Orthorhombic CrCTe from first principles

The starting structure is that of CrSb2 (Pnnm), with Sb replaced by equal parts of C and Te in one ordered arrangement.

How was it computed?
Structure relaxed by PBE in the program Quantum ESPRESSO.

Computing times, on virtual CPUs of a shared server
Method | k-points | One run
PBE (Quantum ESPRESSO) | 10×8×6 | 79 s on 8 CPUs
One run is the wall time to compute the 6-atom cell from scratch, at fixed geometry with those k-points, plus any analysis of its bands, orbitals and charges, which differs between methods.

The density of states is a broadened average over interpolated bands, and can be 20% or more from the value at the Fermi level itself. The formation energy's elemental references include diamond-cubic C. Bulk CrCTe was computed with parallel spins. At its relaxed geometry under PBE, the lower of two antiparallel starts ends about 105 meV per magnetic atom higher, and no other order was tried.

What does the calculation predict?
Method | Formation energy (eV/atom) | Density of states within 0.4 eV of E_F (states/eV per atom)
PBE | 0.624 | 0.40

The machine-learned potential SevenNet-l3i5 has no result, as it relaxes the crystal to another structure.

What is known of its stability?
In PBE it is unstable against its elements.

Where are the atoms?
The crystal is orthorhombic, Pmn21 (No. 31), with a = 3.392 Å, b = 4.740 Å, c = 5.795 Å. Its sites are C 2a (0, 0.940, 0.369); Cr 2a (0, 0.898, 0.019); Te 2a (0, 0.583, 0.612).